Trigonal Cd3InGaO6 from first principles

This crystal was derived from Zn3InAlO6 (R3m; itself made from Zn3In2O6 by substitution) by replacing Zn by Cd, then replacing Al by Ga.

PBEsol: plane-wave DFT (VASP), gave the structure
SevenNet-l3i5: machine-learned potential, relaxed for itself

Computing times, on virtual CPUs of a shared server
Method | k-points | One run
PBEsol (VASP) | 8×8×8 | 5 min on 2 CPUs
r2SCAN (VASP) | 8×8×8 | 9.7 min on 4 CPUs
SevenNet-l3i5 | n/a | 1.1 s on 1 CPU
One run is the wall time to compute the 11-atom cell from scratch, at fixed geometry with those k-points, plus any analysis of its bands, orbitals and charges, which differs between methods.

A machine-learned potential finds that this structure, once disturbed, distorts and gains at least 74 meV per atom.

The crystal is trigonal (R3m). Its primitive cell in POSCAR format:
Cd3InGaO6
1.0
1.7372 3.0088 0
-1.7372 3.0088 0
0 -2.0059 15.1191
O Ga Cd In
6 1 3 1
Direct
0.9128 0.9128 0.7383
0.0841 0.0841 0.2522
0.1983 0.1983 0.595
0.817 0.817 0.451
0.3126 0.3126 0.9379
0.6839 0.6839 0.0516
0.9981 0.9981 0.9943
0.2641 0.2641 0.7923
0.7322 0.7322 0.1965
0.1322 0.1322 0.3965
0.8648 0.8648 0.5945

Cd has 4 O at 2.17 to 2.20 Å; In has 5 O at 2.01 to 2.17 Å; Ga has 6 O at 2.18 Å.

Formation energy (eV/atom): PBEsol gives −1.226, SevenNet-l3i5 gives −1.175
Volume per atom (Å³): PBEsol gives 14.37, SevenNet-l3i5 gives 14.94

It has no band gap in PBEsol.

At 0 K, SevenNet-l3i5 finds a vibration that is very soft or unstable.